Relaxed structures: TiVCo2

Biaxial strain was applied to TiVCo2 in the (001) plane. Positive strain is tensile. Indices refer to the conventional cell of the ordered crystal (Pmm2). The atoms and the rest of the lattice relaxed, so that the only stress is the imposed one.

TiVCo2 (Pmm2), -1.2% biaxial strain in the (001) plane, relaxed in PBE (VASP):
{"group": "Pmm2", "cell": {"a": 2.671, "b": 4.102, "c": 4.489}, "sites": [["Co", "1c", 0.5, 0, 0.1967], ["Co", "1d", 0.5, 0.5, 0.8035], ["Ti", "1b", 0, 0.5, 0.277], ["V", "1a", 0, 0, 0.7227]]}

TiVCo2 (Pmm2), +1.2% biaxial strain in the (001) plane, relaxed in PBE (VASP):
{"group": "Pmm2", "cell": {"a": 2.736, "b": 4.202, "c": 4.374}, "sites": [["Co", "1c", 0.5, 0, 0.204], ["Co", "1d", 0.5, 0.5, 0.7969], ["Ti", "1b", 0, 0.5, 0.2728], ["V", "1a", 0, 0, 0.7264]]}

TiVCo2 (Pmm2), +2.4% biaxial strain in the (001) plane, relaxed in PBE (VASP):
{"group": "Pmm2", "cell": {"a": 2.768, "b": 4.252, "c": 4.309}, "sites": [["Co", "1c", 0.5, 0, 0.2083], ["Co", "1d", 0.5, 0.5, 0.7927], ["Ti", "1b", 0, 0.5, 0.2705], ["V", "1a", 0, 0, 0.7285]]}

TiVCo2 (Pmm2), +2.4% biaxial strain in the (001) plane, other dimensions held, relaxed in PBE (VASP):
{"group": "Pmm2", "cell": {"a": 2.768, "b": 4.252, "c": 4.433}, "sites": [["Co", "1c", 0.5, 0, 0.2017], ["Co", "1d", 0.5, 0.5, 0.798], ["Ti", "1b", 0, 0.5, 0.2716], ["V", "1a", 0, 0, 0.7286]]}
